Relaxed structures: GaN

Shear strain was applied to GaN between [1-100] and [11-20]. The strain is the decrease of the right angle between them, in hundredths of a radian. Only the atoms relaxed in the strained cells.

GaN (P63mc), relaxed in PBEsol+D4 (our DFT code):
{"group": "P6_3mc", "cell": {"a": 3.165, "c": 5.156}, "sites": [["Ga", "2b", "1/3", "2/3", 0.0001], ["N", "2b", "1/3", "2/3", 0.3767]]}

GaN (P63mc), relaxed in r2SCAN-L (VASP):
{"group": "P6_3mc", "cell": {"a": 3.195, "c": 5.208}, "sites": [["Ga", "2b", "1/3", "2/3", 0.0001], ["N", "2b", "1/3", "2/3", 0.3767]]}

GaN (P63mc), +2.25% shear strain between [1-100] and [11-20], relaxed in HSE06 (our DFT code):
{"group": "P2_1", "cell": {"a": 3.154, "b": 5.178, "c": 3.185, "beta": 119.03}, "sites": [["Ga", "2a", 0.3333, 0.0002, 0.6678], ["N", "2a", 0.3332, 0.623, 0.6704]]}

GaN (P63mc), +2.25% shear strain between [1-100] and [11-20], relaxed in PBEsol (VASP):
{"group": "P2_1", "cell": {"a": 3.151, "b": 5.184, "c": 3.182, "beta": 119.03}, "sites": [["Ga", "2a", 0.3334, 0.9999, 0.6678], ["N", "2a", 0.3332, 0.6233, 0.6705]]}

GaN (P63mc), +2.25% shear strain between [1-100] and [11-20], relaxed in r2SCAN (our DFT code):
{"group": "P2_1", "cell": {"a": 3.152, "b": 5.184, "c": 3.183, "beta": 119.03}, "sites": [["Ga", "2a", 0.3333, 0, 0.6678], ["N", "2a", 0.3332, 0.6232, 0.6704]]}

GaN (P63mc), +2.25% shear strain between [1-100] and [11-20], relaxed in PBEsol+D4 (our DFT code):
{"group": "P2_1", "cell": {"a": 3.134, "b": 5.156, "c": 3.165, "beta": 119.03}, "sites": [["Ga", "2a", 0.3334, 0.9999, 0.6679], ["N", "2a", 0.3332, 0.6233, 0.6706]]}

GaN (P63mc), +2.25% shear strain between [1-100] and [11-20], relaxed in r2SCAN-L (VASP):
{"group": "P2_1", "cell": {"a": 3.164, "b": 5.208, "c": 3.196, "beta": 119.03}, "sites": [["Ga", "2a", 0.3334, 0.9999, 0.666], ["N", "2a", 0.3332, 0.6233, 0.6717]]}

GaN (P63mc), +2.25% shear strain between [1-100] and [11-20], relaxed in LAK (VASP):
{"group": "P2_1", "cell": {"a": 3.194, "b": 5.227, "c": 3.225, "beta": 119.03}, "sites": [["Ga", "2a", 0.333, 0.0004, 0.6677], ["N", "2a", 0.3334, 0.6228, 0.6702]]}

GaN (P63mc), +2.25% shear strain between [1-100] and [11-20], relaxed in HISS (our DFT code):
{"group": "P2_1", "cell": {"a": 3.132, "b": 5.142, "c": 3.163, "beta": 119.03}, "sites": [["Ga", "2a", 0.3333, 0.0002, 0.6679], ["N", "2a", 0.3332, 0.623, 0.6702]]}

GaN (P63mc), +2.25% shear strain between [1-100] and [11-20], relaxed in LDA (SIESTA):
{"group": "P2_1", "cell": {"a": 3.132, "b": 5.157, "c": 3.163, "beta": 119.03}, "sites": [["Ga", "2a", 0.3334, 0.9998, 0.668], ["N", "2a", 0.3332, 0.6234, 0.6704]]}

GaN (P63mc), +4.5% shear strain between [1-100] and [11-20], relaxed in HSE06 (our DFT code):
{"group": "P2_1", "cell": {"a": 3.123, "b": 5.178, "c": 3.185, "beta": 118.05}, "sites": [["Ga", "2a", 0.3334, 0.0002, 0.6689], ["N", "2a", 0.3328, 0.623, 0.6739]]}

GaN (P63mc), +4.5% shear strain between [1-100] and [11-20], relaxed in PBEsol (VASP):
{"group": "P2_1", "cell": {"a": 3.12, "b": 5.184, "c": 3.182, "beta": 118.05}, "sites": [["Ga", "2a", 0.3334, 0.9999, 0.6689], ["N", "2a", 0.3328, 0.6233, 0.6742]]}

GaN (P63mc), +4.5% shear strain between [1-100] and [11-20], relaxed in r2SCAN (our DFT code):
{"group": "P2_1", "cell": {"a": 3.121, "b": 5.184, "c": 3.184, "beta": 118.05}, "sites": [["Ga", "2a", 0.3334, 0, 0.6689], ["N", "2a", 0.3328, 0.6232, 0.6739]]}

GaN (P63mc), +4.5% shear strain between [1-100] and [11-20], relaxed in PBEsol+D4 (our DFT code):
{"group": "P2_1", "cell": {"a": 3.103, "b": 5.156, "c": 3.166, "beta": 118.05}, "sites": [["Ga", "2a", 0.3334, 0.9999, 0.6691], ["N", "2a", 0.3327, 0.6233, 0.6743]]}

GaN (P63mc), +4.5% shear strain between [1-100] and [11-20], relaxed in r2SCAN-L (VASP):
{"group": "P2_1", "cell": {"a": 3.133, "b": 5.208, "c": 3.196, "beta": 118.05}, "sites": [["Ga", "2a", 0.3333, 0.9999, 0.6665], ["N", "2a", 0.3328, 0.6233, 0.6758]]}

GaN (P63mc), +4.5% shear strain between [1-100] and [11-20], relaxed in LAK (VASP):
{"group": "P2_1", "cell": {"a": 3.163, "b": 5.227, "c": 3.226, "beta": 118.05}, "sites": [["Ga", "2a", 0.3316, 0.0004, 0.6669], ["N", "2a", 0.334, 0.6228, 0.6748]]}

GaN (P63mc), +4.5% shear strain between [1-100] and [11-20], relaxed in HISS (our DFT code):
{"group": "P2_1", "cell": {"a": 3.101, "b": 5.142, "c": 3.163, "beta": 118.05}, "sites": [["Ga", "2a", 0.3333, 0.0002, 0.6692], ["N", "2a", 0.3328, 0.623, 0.6736]]}

GaN (P63mc), +4.5% shear strain between [1-100] and [11-20], relaxed in LDA (SIESTA):
{"group": "P2_1", "cell": {"a": 3.102, "b": 5.157, "c": 3.164, "beta": 118.05}, "sites": [["Ga", "2a", 0.3335, 0.9998, 0.6694], ["N", "2a", 0.3327, 0.6234, 0.674]]}

GaN (P63mc), +6.75% shear strain between [1-100] and [11-20], relaxed in HSE06 (our DFT code):
{"group": "P2_1", "cell": {"a": 3.092, "b": 5.178, "c": 3.186, "beta": 117.07}, "sites": [["Ga", "2a", 0.3334, 0.0002, 0.67], ["N", "2a", 0.3321, 0.623, 0.6774]]}

GaN (P63mc), +6.75% shear strain between [1-100] and [11-20], relaxed in PBEsol (VASP):
{"group": "P2_1", "cell": {"a": 3.089, "b": 5.184, "c": 3.183, "beta": 117.07}, "sites": [["Ga", "2a", 0.3335, 0.9998, 0.6701], ["N", "2a", 0.3321, 0.6234, 0.6777]]}

GaN (P63mc), +6.75% shear strain between [1-100] and [11-20], relaxed in r2SCAN (our DFT code):
{"group": "P2_1", "cell": {"a": 3.091, "b": 5.184, "c": 3.185, "beta": 117.07}, "sites": [["Ga", "2a", 0.3334, 0.9999, 0.67], ["N", "2a", 0.3321, 0.6233, 0.6774]]}

GaN (P63mc), +6.75% shear strain between [1-100] and [11-20], relaxed in PBEsol+D4 (our DFT code):
{"group": "P2_1", "cell": {"a": 3.073, "b": 5.156, "c": 3.167, "beta": 117.07}, "sites": [["Ga", "2a", 0.3335, 0.9998, 0.6703], ["N", "2a", 0.332, 0.6234, 0.678]]}

GaN (P63mc), +6.75% shear strain between [1-100] and [11-20], relaxed in r2SCAN-L (VASP):
{"group": "P2_1", "cell": {"a": 3.103, "b": 5.208, "c": 3.197, "beta": 117.07}, "sites": [["Ga", "2a", 0.3325, 0.9998, 0.6686], ["N", "2a", 0.3328, 0.6234, 0.6785]]}

GaN (P63mc), +6.75% shear strain between [1-100] and [11-20], relaxed in LAK (VASP):
{"group": "P2_1", "cell": {"a": 3.131, "b": 5.227, "c": 3.227, "beta": 117.07}, "sites": [["Ga", "2a", 0.3355, 0.0005, 0.668], ["N", "2a", 0.3305, 0.6227, 0.6782]]}

GaN (P63mc), +6.75% shear strain between [1-100] and [11-20], relaxed in HISS (our DFT code):
{"group": "P2_1", "cell": {"a": 3.071, "b": 5.142, "c": 3.164, "beta": 117.07}, "sites": [["Ga", "2a", 0.3334, 0.0002, 0.6704], ["N", "2a", 0.3322, 0.623, 0.677]]}

GaN (P63mc), +6.75% shear strain between [1-100] and [11-20], relaxed in LDA (SIESTA):
{"group": "P2_1", "cell": {"a": 3.071, "b": 5.157, "c": 3.165, "beta": 117.07}, "sites": [["Ga", "2a", 0.3336, 0.9997, 0.6706], ["N", "2a", 0.3319, 0.6235, 0.6775]]}
